Computed properties of Co3AgCu3 (Imm2)

The starting structure is that of Cu (Fm-3m), with 1/7 of the Cu replaced by Ag and 3/7 of the Cu replaced by Co in one ordered arrangement.

How was it computed?
VASP relaxed the cell in PBEsol, with PBE PAW potentials (Co, Cu, Ag), a 500 eV cutoff, Gaussian smearing of 0.1 eV. That geometry also served for v2-sregTM (VASP). A copy was also relaxed with the machine-learned potential PET-OMat-S.

Computing times, on virtual CPUs of a shared Intel Xeon server
Method | k-points | One run
PBEsol (VASP) | 14×14×14 | not given
v2-sregTM (VASP) | 14×14×14 | not given
PET-OMat-S | n/a | under 1 s on 1 CPU
PBEsol+DMFT (w2dynamics) | 14×14×14 | 27 min on 16 CPUs
One run is the wall time to compute the 7-atom cell from scratch, at fixed geometry with those k-points, plus any analysis of its bands, orbitals and charges, which differs between methods. DMFT's k-points and times are for primitive cells, which can have fewer atoms, and one run covers its bands and all the iterations of its loop.

v2-sregTM is a simplified and regularised form of Tao and Mo's meta-GGA. The density of states is a broadened average over interpolated bands, and can be 20% or more from the value at the Fermi level itself. The spins were started parallel, and another order may lie lower.

Where are the atoms?
data_Co3AgCu3
_symmetry_space_group_name_H-M 'Imm2'
_symmetry_Int_Tables_number 44
_cell_length_a 2.569
_cell_length_b 3.452
_cell_length_c 18.532
_cell_angle_alpha 90
_cell_angle_beta 90
_cell_angle_gamma 90
loop_
_atom_site_label
_atom_site_fract_x
_atom_site_fract_y
_atom_site_fract_z
Co1 0 0 0.0101
Co2 0 0 0.5725
Co3 0 0 0.7055
Cu1 0 0 0.1406
Cu2 0 0 0.2736
Cu3 0 0 0.4403
Ag1 0 0 0.8574

What is known of its stability?
At 0 K, PET-OMat-S finds no imaginary vibration in a supercell of 56 atoms. In PBEsol it is unstable against its elements.

What does the calculation predict?
Property | Method and value
Formation energy (eV/atom) | PBEsol gives 0.189, PET-OMat-S gives 0.177
Spin moment per atom (μB) | PBEsol gives 0.66, v2-sregTM gives 0.70
Volume per atom (Å³) | PBEsol gives 11.74, PET-OMat-S gives 12.31
Bulk modulus (GPa) | PET-OMat-S gives 145
Density of states at E_F (states/eV per atom) | PBEsol gives 0.92, v2-sregTM gives 0.70

It has no band gap in PBEsol, and the states at the Fermi level are mainly Co d. Dynamical mean-field theory (PBEsol+DMFT in w2dynamics; U = 7.3 eV and J = 0.88 eV on Co d) describes the paramagnet at 600 K. Such results depend on U and J. The paramagnet is a metal whose quasiparticles are damped, so its mass enhancement is rough. It has a mass enhancement of 3.0 and unscreened d moments of up to 1.2 μB.